Relaxed structures: MnNi3

In MnNi3, one Mn atom in 6 was replaced by Fe, Co or Cd. All runs used one cell of 24 atoms, in which the atoms and the lattice relaxed.

MnNi3 (P63/mmc), spin-polarized, relaxed in r2SCAN:
{"group": "P6_3/mmc", "cell": {"a": 5.041, "c": 4.091}, "sites": [["Mn", "2c", "1/3", "2/3", 0.25], ["Ni", "6h", 0.163, 0.326, 0.75]]}

MnNi3 (P63/mmc), spin-polarized, relaxed in PBEsol:
{"group": "P6_3/mmc", "cell": {"a": 4.953, "c": 4.043}, "sites": [["Mn", "2c", "1/3", "2/3", 0.25], ["Ni", "6h", 0.1644, 0.3288, 0.75]]}

MnNi3 (P63/mmc), spin-polarized, relaxed in r2SCAN+rVV10:
{"group": "P6_3/mmc", "cell": {"a": 5.021, "c": 4.076}, "sites": [["Mn", "2c", "1/3", "2/3", 0.25], ["Ni", "6h", 0.1631, 0.3263, 0.75]]}

MnNi3 (P63/mmc), spin-polarized, relaxed in HSE03 (doubtful: the cells may be in different spin or electronic states, so their differences needn't come from the stated change):
{"group": "P6_3/mmc", "cell": {"a": 5.111, "c": 4.136}, "sites": [["Mn", "2c", "1/3", "2/3", 0.25], ["Ni", "6h", 0.1625, 0.325, 0.75]]}

MnNi3 (P63/mmc), spin-polarized, relaxed in HSE06 (doubtful: the cells may be in different spin or electronic states, so their differences needn't come from the stated change):
{"group": "P6_3/mmc", "cell": {"a": 5.11, "c": 4.131}, "sites": [["Mn", "2d", "1/3", "2/3", 0.75], ["Ni", "6h", 0.1625, 0.325, 0.25]]}

Fe substituting for Mn in MnNi3 (P63/mmc), 1 in 6, spin-polarized, relaxed in r2SCAN:
{"group": "R32", "cell": {"a": 8.698, "c": 12.26}, "sites": [["Fe", "3a", 0, 0, 0], ["Mn", "6c", 0, 0, 0.3338], ["Mn", "9e", 0, 0.3327, 0.5], ["Ni", "9d", 0, 0.5042, 0], ["Ni", "9e", 0, 0.8286, 0.5], ["Ni", "18f", 0.0005, 0.8311, 0.8343], ["Ni", "18f", 0.0021, 0.5047, 0.6664]]}

Fe substituting for Mn in MnNi3 (P63/mmc), 1 in 6, spin-polarized, relaxed in PBEsol:
{"group": "R32", "cell": {"a": 8.587, "c": 12.115}, "sites": [["Fe", "3b", 0, 0, 0.5], ["Mn", "6c", 0, 0, 0.1662], ["Mn", "9d", 0, 0.3328, 0], ["Ni", "9d", 0, 0.8303, 0], ["Ni", "9e", 0, 0.5026, 0.5], ["Ni", "18f", 0.0003, 0.8318, 0.3339], ["Ni", "18f", 0.0014, 0.503, 0.1665]]}

Fe substituting for Mn in MnNi3 (P63/mmc), 1 in 6, spin-polarized, relaxed in r2SCAN+rVV10:
{"group": "R32", "cell": {"a": 8.664, "c": 12.217}, "sites": [["Fe", "3a", 0, 0, 0], ["Mn", "6c", 0, 0, 0.3337], ["Mn", "9e", 0, 0.3327, 0.5], ["Ni", "9d", 0, 0.5041, 0], ["Ni", "9e", 0, 0.8288, 0.5], ["Ni", "18f", 0.0005, 0.8311, 0.8343], ["Ni", "18f", 0.002, 0.5045, 0.6664]]}

Fe substituting for Mn in MnNi3 (P63/mmc), 1 in 6, spin-polarized, relaxed in HSE06 (doubtful: the cells may be in different spin or electronic states, so their differences needn't come from the stated change):
{"group": "R32", "cell": {"a": 8.886, "c": 12.452}, "sites": [["Fe", "3a", 0, 0, 0], ["Mn", "6c", 0, 0, 0.3373], ["Mn", "9e", 0, 0.3289, 0.5], ["Ni", "9d", 0, 0.5051, 0], ["Ni", "9e", 0, 0.8248, 0.5], ["Ni", "18f", 0.0021, 0.5039, 0.6656], ["Ni", "18f", 0.0041, 0.8339, 0.8341]]}

Co substituting for Mn in MnNi3 (P63/mmc), 1 in 6, spin-polarized, relaxed in r2SCAN:
{"group": "R32", "cell": {"a": 8.686, "c": 12.237}, "sites": [["Co", "3a", 0, 0, 0], ["Mn", "6c", 0, 0, 0.3348], ["Mn", "9e", 0, 0.3319, 0.5], ["Ni", "9d", 0, 0.5049, 0], ["Ni", "9e", 0, 0.8275, 0.5], ["Ni", "18f", 0.001, 0.8329, 0.8348], ["Ni", "18f", 0.0039, 0.5056, 0.6663]]}

Co substituting for Mn in MnNi3 (P63/mmc), 1 in 6, spin-polarized, relaxed in PBEsol:
{"group": "R32", "cell": {"a": 8.593, "c": 12.101}, "sites": [["Co", "3b", 0, 0, 0.5], ["Mn", "6c", 0, 0, 0.1653], ["Mn", "9d", 0, 0.3322, 0], ["Ni", "9d", 0, 0.8295, 0], ["Ni", "9e", 0, 0.5029, 0.5], ["Ni", "18f", 0.0007, 0.8332, 0.3342], ["Ni", "18f", 0.0029, 0.5039, 0.1663]]}

Co substituting for Mn in MnNi3 (P63/mmc), 1 in 6, spin-polarized, relaxed in r2SCAN+rVV10:
{"group": "R32", "cell": {"a": 8.653, "c": 12.194}, "sites": [["Co", "3a", 0, 0, 0], ["Mn", "6c", 0, 0, 0.3347], ["Mn", "9e", 0, 0.3319, 0.5], ["Ni", "9d", 0, 0.5047, 0], ["Ni", "9e", 0, 0.8277, 0.5], ["Ni", "18f", 0.001, 0.8329, 0.8348], ["Ni", "18f", 0.0038, 0.5054, 0.6663]]}

Co substituting for Mn in MnNi3 (P63/mmc), 1 in 6, spin-polarized, relaxed in HSE03 (doubtful: the cells may be in different spin or electronic states, so their differences needn't come from the stated change):
{"group": "R32", "cell": {"a": 8.875, "c": 12.421}, "sites": [["Co", "3b", 0, 0, 0.5], ["Mn", "6c", 0, 0, 0.1683], ["Mn", "9d", 0, 0.3346, 0], ["Ni", "9d", 0, 0.8289, 0], ["Ni", "9e", 0, 0.504, 0.5], ["Ni", "18f", 0.0018, 0.8302, 0.6651], ["Ni", "18f", 0.0032, 0.5048, 0.1665]]}

Co substituting for Mn in MnNi3 (P63/mmc), 1 in 6, spin-polarized, relaxed in HSE06 (doubtful: the cells may be in different spin or electronic states, so their differences needn't come from the stated change):
{"group": "R32", "cell": {"a": 8.875, "c": 12.413}, "sites": [["Co", "3a", 0, 0, 0], ["Mn", "6c", 0, 0, 0.3315], ["Mn", "9e", 0, 0.3348, 0.5], ["Ni", "9d", 0, 0.5037, 0], ["Ni", "9e", 0, 0.8292, 0.5], ["Ni", "18f", 0.002, 0.8303, 0.1651], ["Ni", "18f", 0.0033, 0.5048, 0.6666]]}

Cd substituting for Mn in MnNi3 (P63/mmc), 1 in 6, spin-polarized, relaxed in r2SCAN:
{"group": "R32", "cell": {"a": 8.788, "c": 12.354}, "sites": [["Cd", "3a", 0, 0, 0], ["Mn", "6c", 0, 0, 0.3345], ["Mn", "9e", 0, 0.3329, 0.5], ["Ni", "9d", 0, 0.5031, 0], ["Ni", "9e", 0, 0.8304, 0.5], ["Ni", "18f", 0.0006, 0.8279, 0.1698], ["Ni", "18f", 0.0062, 0.5074, 0.3329]]}

Cd substituting for Mn in MnNi3 (P63/mmc), 1 in 6, spin-polarized, relaxed in PBEsol:
{"group": "R32", "cell": {"a": 8.676, "c": 12.234}, "sites": [["Cd", "3b", 0, 0, 0.5], ["Mn", "6c", 0, 0, 0.1652], ["Mn", "9d", 0, 0.3332, 0], ["Ni", "9d", 0, 0.8319, 0], ["Ni", "9e", 0, 0.5015, 0.5], ["Ni", "18f", 0.001, 0.8289, 0.6705], ["Ni", "18f", 0.0073, 0.5064, 0.8326]]}

Cd substituting for Mn in MnNi3 (P63/mmc), 1 in 6, spin-polarized, relaxed in r2SCAN+rVV10:
{"group": "R32", "cell": {"a": 8.753, "c": 12.305}, "sites": [["Cd", "3a", 0, 0, 0], ["Mn", "6c", 0, 0, 0.3345], ["Mn", "9e", 0, 0.3329, 0.5], ["Ni", "9d", 0, 0.503, 0], ["Ni", "9e", 0, 0.8305, 0.5], ["Ni", "18f", 0.0006, 0.828, 0.1698], ["Ni", "18f", 0.0061, 0.5072, 0.3329]]}

Cd substituting for Mn in MnNi3 (P63/mmc), 1 in 6, spin-polarized, relaxed in HSE03 (doubtful: the cells may be in different spin or electronic states, so their differences needn't come from the stated change):
{"group": "R32", "cell": {"a": 8.947, "c": 12.539}, "sites": [["Cd", "3b", 0, 0, 0.5], ["Mn", "6c", 0, 0, 0.1646], ["Mn", "9d", 0, 0.3329, 0], ["Ni", "9d", 0, 0.8303, 0], ["Ni", "9e", 0, 0.5037, 0.5], ["Ni", "18f", 0.0003, 0.8288, 0.3295], ["Ni", "18f", 0.006, 0.5087, 0.8324]]}

Cd substituting for Mn in MnNi3 (P63/mmc), 1 in 6, spin-polarized, relaxed in HSE06 (doubtful: the cells may be in different spin or electronic states, so their differences needn't come from the stated change):
{"group": "R32", "cell": {"a": 8.957, "c": 12.553}, "sites": [["Cd", "3a", 0, 0, 0], ["Mn", "6c", 0, 0, 0.3367], ["Mn", "9e", 0, 0.3319, 0.5], ["Ni", "9d", 0, 0.5047, 0], ["Ni", "9e", 0, 0.8292, 0.5], ["Ni", "18f", 0.0005, 0.8308, 0.8293], ["Ni", "18f", 0.0056, 0.5075, 0.3325]]}
